Triclinic KNiZr2F11 from first principles

The starting structure is that of NaCuZr2F11 (P-1), with Cu replaced by Ni, and Na replaced by K.

Method
VASP relaxed the atoms and the lattice in PBE+U, with PBE PAW potentials (F, K_sv, Ni_pv, Zr_sv), a 520 eV cutoff, Gaussian smearing of 0.05 eV, U = 6.2 eV on Ni d and 4×5×3 k-points along the computed cell's own vectors. r2SCAN was run once at that geometry, with no U, from the same starting spins. The spins are collinear and spin–orbit coupling is left out, so no moment has an orbital part. An atom's moment is the part within a sphere round it, so the atoms' moments needn't add up to the cell's. In a test, such moments on V to Ni lay typically 0.2 to 0.4 μB from measured ordered moments.

Computing times, on virtual CPUs of a shared Intel Xeon server
Method | k-points | Work | Runs | Total CPU time
PBE+U (VASP) | 4×5×3 | 1 cell of 15 atoms, relaxed | 2 | 79 min
r2SCAN (VASP) | 4×5×3 | 1 cell of 15 atoms, fixed geometry | 1 | 97 min
A total includes any relaxation, mostly from another method's geometry, and further runs for band edges, spin states, other properties or references, whose cells and meshes can differ.

The PBE+U formation energy is against the pure elements, each relaxed by the same method but with no U on Ni. It includes the fitted corrections of Wang et al. (2021) that the Materials Project uses: −0.462 eV for each F and −2.541 eV for each Ni. In a test on known compounds, such values lay typically 0.05 eV per atom from measured enthalpies, and over 0.18 in one case of ten. It doesn't show whether the crystal is stable against other compounds.

Structure
The crystal is triclinic, P-1 (No. 2), with a = 5.619 Å, b = 5.762 Å, c = 7.798 Å, α = 73.1°, β = 72.2°, γ = 74.7°. These and the sites are of the conventional cell, and the computed one has 15 atoms.

Element | Site | Position | Spin moment in PBE+U (μB) | Spin moment in r2SCAN (μB)
F | 2i | 0.2120, 0.3729, 0.8533 | 0.00 | 0.00
F | 2i | 0.2039, 0.7781, 0.3081 | 0.02 | 0.03
F | 2i | 0.7470, 0.1577, 0.3302 | 0.02 | 0.03
F | 2i | 0.5805, 0.2891, 0.0233 | 0.00 | 0.00
F | 2i | 0.2125, 0.2609, 0.3587 | 0.02 | 0.03
F | 1h | 1/2, 1/2, 1/2 | 0.00 | 0.00
K | 1a | 0, 0, 0 | 0.00 | 0.00
Ni | 1b | 0, 0, 1/2 | 1.86 | 1.80
Zr | 2i | 0.4856, 0.4763, 0.2434 | 0.01 | 0.01

Results
Property | Method and value
Net spin moment of the 15-atom cell | PBE+U gives 2.00 μB, r2SCAN gives 2.00 μB
Formation energy | PBE+U gives −3.637 eV/atom
Volume | PBE+U gives 15.05 Å³ per atom

In PBE+U the state given has parallel spins, and a gap at the computed k-points. Its spins started with sizes of 3 μB on Ni. The crystal was relaxed from a start with parallel spins. No other order was tried, so the true one is left open. The relaxation kept the symmetry of the atoms and their starting spins. Any distortions of under 0.02 Å were then averaged out.